Crystal record: Sr2YCu2TaO8 (P4/mmm)

Sr2YCu2TaO8 was modelled from Sr2YCu2NbO8 (P4/mmm) by replacing Nb by Ta.

How was it computed?
VASP relaxed the cell in r2SCAN, with PBE PAW potentials (O, Cu, Sr_sv, Y_sv, Ta_pv), a 520 eV cutoff, Gaussian smearing of 0.1 eV. A copy was also relaxed with PBEsol (VASP), the machine-learned potential SevenNet-l3i5 and GAM (VASP).

Computing times, on virtual CPUs of a shared AMD EPYC server
Method | k-points | One run
r2SCAN (VASP) | 8×8×3 | not given
PBEsol (VASP) | 8×8×3 | not given
GAM (VASP) | 8×8×3 | not given
r2SCAN+rVV10 (VASP) | 8×8×3 | not given
SevenNet-l3i5 | n/a | 1.2 s on 1 CPU
PBEsol+DMFT (w2dynamics) | 10×10×4 | 21 min on 8 CPUs
One run is the wall time to compute the 14-atom cell from scratch, at fixed geometry with those k-points, plus any analysis of its bands, orbitals and charges, which differs between methods. DMFT's k-points and times are for primitive cells, which can have fewer atoms, and one run covers its bands and all the iterations of its loop.

A machine-learned potential finds that this structure, once disturbed, distorts and gains at least 9 meV per atom. Optical values are for the mean permittivity over polarisations, from direct transitions, broadened by 0.1 eV or more, and lack excitons, local fields and phonons. They have a k-mesh of their own (16×16×6), which can leave them a few per cent off. Free electrons have Gaussian fillings of 0.2 eV here, and an assumed damping of 0.1 eV. In tests on transparent crystals, the index at 589 nm was typically 11% too high in PBEsol and 6% too high in r2SCAN. In tests on known metals, the reflectance of orange or red light was typically 5 points off, but up to 30 in coloured ones such as copper and gold. In tests on known crystals, the index and extinction at 193 nm were typically 0.1 off, and at times 0.6. GAM is a nonseparable gradient functional of the Minnesota family, made for molecules, including those with transition metals. The density of states is a broadened average over interpolated bands, and can be 20% or more from the value at the Fermi level itself.

Where are the atoms?
Tetragonal, P4/mmm (No. 123), with a = 3.895 Å, c = 11.544 Å
O 2e (0, 1/2, 1/2), 2h (1/2, 1/2, 0.3293), 4i (0, 1/2, 0.1244)
Cu 2h (1/2, 1/2, 0.1363)
Sr 2g (0, 0, 0.2979)
Y 1a (0, 0, 0)
Ta 1d (1/2, 1/2, 1/2)

What is known of its stability?
At 0 K, SevenNet-l3i5 finds it unstable, with imaginary vibration in a supercell of 56 atoms (down to 193i cm⁻¹).

What does the calculation predict?
Property | r2SCAN | PBEsol | SevenNet-l3i5 | GAM
Formation energy (eV/atom) | −2.680 | −2.493 | −2.382 | −1.997
Volume per atom (Å³) | 12.51 | 12.33 | 12.87 | 13.19
Reflectance at 589 nm (%) | 3.9 | 7.2 | n/a | n/a
Refractive index at 589 nm | 1.45 | 1.70 | n/a | n/a
Extinction coefficient at 193 nm | 0.95 | 0.87 | n/a | n/a
Bulk modulus (GPa) | n/a | n/a | 131 | n/a
Density of states within 0.4 eV of E_F (states/eV per atom) | 0.13 | 0.15 | n/a | 0.17

It has no band gap in r2SCAN, and the states at the Fermi level are mainly Cu d and O p. The hybrid HSE06 in the program VASP has no result, as it failed a test of convergence. Dynamical mean-field theory (PBEsol+DMFT in w2dynamics; U = 9.4 eV and J = 0.98 eV on Cu d; a static U of 8 eV on O p) describes the paramagnet at 600 K. Such results depend on U and J, and a gap is typically 0.6 eV off. The paramagnet is an insulator, whose states are 59% Cu d just below the gap and 58% just above. It has a gap of about 0.5 eV and unscreened d moments of up to 0.8 μB.